Relaxed structures: SrPdNiAl5

Films of SrPdNiAl5 were cut with (010) or (100) faces. Each has the bulk's composition, and bare surfaces. Indices refer to the conventional cell of the ordered crystal (Imm2). The in-plane lattice was held at the bulk's, and all atoms relaxed.

The (010) surface of SrPdNiAl5 (Imm2), 10.8 Å film, relaxed in r2SCAN:
24
Lattice="9.9036 0 0 0 4.0508 0 0 0 23.0681" pbc="T T F"
Al 1.34 2.025 6.64
Al 8.317 2.025 6.67
Al 9.798 0 7.736
Sr 4.974 2.025 7.779
Pd 2.308 0 7.864
Ni 7.549 0 7.917
Al 8.3 2.025 9.253
Al 1.609 2.025 9.35
Al 6.48 0 10.086
Al 3.359 0 10.193
Sr 0.019 0 11.534
Ni 2.618 2.025 11.534
Al 4.881 2.025 11.534
Pd 7.273 2.025 11.534
Al 3.359 0 12.875
Al 6.48 0 12.982
Al 1.609 2.025 13.718
Al 8.3 2.025 13.815
Pd 2.308 0 15.204
Ni 7.549 0 15.151
Al 9.798 0 15.332
Sr 4.974 2.025 15.289
Al 1.34 2.025 16.428
Al 8.317 2.025 16.399

The (010) surface of SrPdNiAl5 (Imm2), 10.8 Å film, relaxed in PBEsol:
24
Lattice="9.8586 0 0 0 4.0222 0 0 0 23.0681" pbc="T T F"
Al 1.368 2.011 6.621
Al 8.264 2.011 6.669
Al 9.765 0 7.786
Sr 4.954 2.011 7.825
Pd 2.321 0 7.858
Ni 7.503 0 7.916
Al 8.294 2.011 9.27
Al 1.556 2.011 9.356
Al 6.443 0 10.086
Al 3.337 0 10.188
Sr 0.015 0 11.534
Ni 2.584 2.011 11.534
Al 4.849 2.011 11.534
Pd 7.241 2.011 11.534
Al 3.337 0 12.88
Al 6.443 0 12.982
Al 1.556 2.011 13.712
Al 8.294 2.011 13.798
Pd 2.321 0 15.21
Ni 7.503 0 15.152
Sr 4.954 2.011 15.243
Al 9.765 0 15.282
Al 1.368 2.011 16.447
Al 8.264 2.011 16.399

The (010) surface of SrPdNiAl5 (Imm2), 10.8 Å film, relaxed in r2SCAN+rVV10:
24
Lattice="9.8701 0 0 0 4.0395 0 0 0 23.0681" pbc="T T F"
Al 1.347 2.02 6.634
Al 8.289 2.02 6.671
Al 9.771 0 7.755
Sr 4.956 2.02 7.78
Pd 2.312 0 7.865
Ni 7.52 0 7.921
Al 8.282 2.02 9.257
Al 1.587 2.02 9.35
Al 6.452 0 10.088
Al 3.345 0 10.194
Sr 0.015 0 11.534
Ni 2.598 2.02 11.534
Al 4.859 2.02 11.534
Pd 7.25 2.02 11.534
Al 3.345 0 12.875
Al 6.452 0 12.981
Al 1.587 2.02 13.718
Al 8.282 2.02 13.811
Ni 7.52 0 15.147
Pd 2.312 0 15.203
Al 9.771 0 15.313
Sr 4.956 2.02 15.288
Al 1.347 2.02 16.434
Al 8.289 2.02 16.397

The (100) surface of SrPdNiAl5 (Imm2), 10.1 Å film, relaxed in r2SCAN:
40
Lattice="7.2379 0 0 0 9.9036 0 0 0 21.0447" pbc="T T F"
Sr 3.619 4.945 6.41
Pd 0 7.256 6.527
Al 2.177 1.393 6.557
Al 5.061 1.393 6.557
Al 0 4.841 6.587
Al 2.265 8.429 6.626
Al 4.973 8.429 6.626
Ni 0 2.542 6.662
Pd 3.619 2.346 8.507
Al 1.332 3.359 8.52
Al 5.906 3.359 8.52
Al 1.428 6.47 8.478
Al 5.809 6.47 8.478
Ni 3.619 7.527 8.533
Sr 0 9.899 8.548
Al 3.619 9.831 8.621
Al 2.202 1.564 10.522
Al 5.035 1.564 10.522
Ni 0 2.601 10.522
Al 0 4.875 10.522
Sr 3.619 4.958 10.522
Pd 0 7.26 10.522
Al 2.297 8.26 10.522
Al 4.941 8.26 10.522
Al 3.619 9.831 12.424
Pd 3.619 2.346 12.538
Al 1.332 3.359 12.525
Al 5.906 3.359 12.525
Ni 3.619 7.527 12.511
Sr 0 9.899 12.497
Al 1.428 6.47 12.566
Al 5.809 6.47 12.566
Ni 0 2.542 14.383
Al 2.265 8.429 14.418
Al 4.973 8.429 14.418
Al 2.177 1.393 14.488
Al 5.061 1.393 14.488
Al 0 4.841 14.457
Pd 0 7.256 14.518
Sr 3.619 4.945 14.635

The (100) surface of SrPdNiAl5 (Imm2), 10.1 Å film, relaxed in PBEsol:
40
Lattice="7.2201 0 0 0 9.8586 0 0 0 21.0447" pbc="T T F"
Sr 3.61 4.932 6.469
Al 2.159 1.389 6.58
Al 5.061 1.389 6.58
Al 0 4.811 6.55
Pd 0 7.219 6.567
Al 2.245 8.385 6.646
Al 4.975 8.385 6.646
Ni 0 2.522 6.709
Pd 3.61 2.344 8.514
Al 1.339 3.371 8.538
Al 5.881 3.371 8.538
Al 1.431 6.417 8.5
Al 5.789 6.417 8.5
Ni 3.61 7.483 8.543
Al 3.61 9.787 8.629
Sr 0 9.856 8.56
Al 2.192 1.543 10.522
Al 5.028 1.543 10.522
Ni 0 2.579 10.522
Al 0 4.857 10.522
Sr 3.61 4.938 10.522
Pd 0 7.243 10.522
Al 2.285 8.237 10.522
Al 4.935 8.237 10.522
Al 3.61 9.787 12.415
Pd 3.61 2.344 12.531
Al 1.339 3.371 12.506
Al 5.881 3.371 12.506
Al 1.431 6.417 12.545
Al 5.789 6.417 12.545
Ni 3.61 7.483 12.502
Sr 0 9.856 12.484
Ni 0 2.522 14.336
Al 2.245 8.385 14.399
Al 4.975 8.385 14.399
Al 2.159 1.389 14.464
Al 5.061 1.389 14.464
Al 0 4.811 14.495
Pd 0 7.219 14.478
Sr 3.61 4.932 14.576

The (100) surface of SrPdNiAl5 (Imm2), 10.1 Å film, relaxed in r2SCAN+rVV10:
40
Lattice="7.2245 0 0 0 9.8701 0 0 0 21.0447" pbc="T T F"
Sr 3.612 4.928 6.41
Pd 0 7.232 6.534
Al 2.176 1.392 6.555
Al 5.049 1.392 6.555
Al 0 4.823 6.578
Al 2.261 8.397 6.625
Al 4.963 8.397 6.625
Ni 0 2.53 6.669
Pd 3.612 2.342 8.513
Al 1.331 3.353 8.524
Al 5.894 3.353 8.524
Al 1.427 6.444 8.484
Al 5.797 6.444 8.484
Ni 3.612 7.498 8.538
Sr 0 9.866 8.548
Al 3.612 9.798 8.616
Al 2.197 1.55 10.522
Al 5.027 1.55 10.522
Ni 0 2.587 10.522
Al 0 4.86 10.522
Sr 3.612 4.941 10.522
Pd 0 7.242 10.522
Al 2.292 8.241 10.522
Al 4.932 8.241 10.522
Al 3.612 9.798 12.429
Pd 3.612 2.342 12.532
Al 1.331 3.353 12.52
Al 5.894 3.353 12.52
Ni 3.612 7.498 12.507
Sr 0 9.866 12.496
Al 1.427 6.444 12.561
Al 5.797 6.444 12.561
Ni 0 2.53 14.376
Al 2.261 8.397 14.42
Al 4.963 8.397 14.42
Al 2.176 1.392 14.489
Al 5.049 1.392 14.489
Al 0 4.823 14.466
Pd 0 7.232 14.51
Sr 3.612 4.928 14.635
